Relaxed structures: ZrTi3Si4

Biaxial strain was applied to ZrTi3Si4 in the (001) plane. Positive strain is tensile. Indices refer to the conventional cell of the ordered crystal (Pm). The atoms and the rest of the lattice relaxed, so that the only stress is the imposed one.

ZrTi3Si4 (Pm), -0.75% biaxial strain in the (001) plane, relaxed in PBEsol (VASP):
{"group": "Pm", "cell": {"a": 5.019, "b": 3.633, "c": 6.64, "beta": 90.64}, "sites": [["Si", "1a", 0.1399, 0, 0.5556], ["Si", "1a", 0.3543, 0, 0.0304], ["Si", "1b", 0.6509, 0.5, 0.9521], ["Si", "1b", 0.856, 0.5, 0.462], ["Ti", "1a", 0.6285, 0, 0.6783], ["Ti", "1a", 0.8735, 0, 0.1764], ["Ti", "1b", 0.1275, 0.5, 0.8231], ["Zr", "1b", 0.3694, 0.5, 0.3221]]}

ZrTi3Si4 (Pm), +0.75% biaxial strain in the (001) plane, relaxed in PBEsol (VASP):
{"group": "Pm", "cell": {"a": 5.094, "b": 3.688, "c": 6.554, "beta": 90.69}, "sites": [["Si", "1a", 0.1381, 0, 0.5562], ["Si", "1a", 0.3562, 0, 0.0309], ["Si", "1b", 0.6494, 0.5, 0.9514], ["Si", "1b", 0.8575, 0.5, 0.4609], ["Ti", "1a", 0.6289, 0, 0.676], ["Ti", "1a", 0.8735, 0, 0.1744], ["Ti", "1b", 0.1269, 0.5, 0.8257], ["Zr", "1b", 0.3696, 0.5, 0.3246]]}

ZrTi3Si4 (Pm), +1.5% biaxial strain in the (001) plane, relaxed in PBEsol (VASP):
{"group": "Pm", "cell": {"a": 5.132, "b": 3.716, "c": 6.513, "beta": 90.71}, "sites": [["Si", "1a", 0.1373, 0, 0.5564], ["Si", "1a", 0.357, 0, 0.031], ["Si", "1b", 0.6488, 0.5, 0.9511], ["Si", "1b", 0.8581, 0.5, 0.4604], ["Ti", "1a", 0.6292, 0, 0.675], ["Ti", "1a", 0.8734, 0, 0.1735], ["Ti", "1b", 0.1267, 0.5, 0.8268], ["Zr", "1b", 0.3696, 0.5, 0.3258]]}

ZrTi3Si4 (Pm), +1.5% biaxial strain in the (001) plane, other dimensions held, relaxed in PBEsol (VASP):
{"group": "Pm", "cell": {"a": 5.132, "b": 3.716, "c": 6.596, "beta": 90.68}, "sites": [["Si", "1a", 0.138, 0, 0.556], ["Si", "1a", 0.3562, 0, 0.0311], ["Si", "1b", 0.6493, 0.5, 0.9514], ["Si", "1b", 0.8576, 0.5, 0.4608], ["Ti", "1a", 0.6289, 0, 0.6761], ["Ti", "1a", 0.8733, 0, 0.1744], ["Ti", "1b", 0.127, 0.5, 0.8256], ["Zr", "1b", 0.3696, 0.5, 0.3247]]}
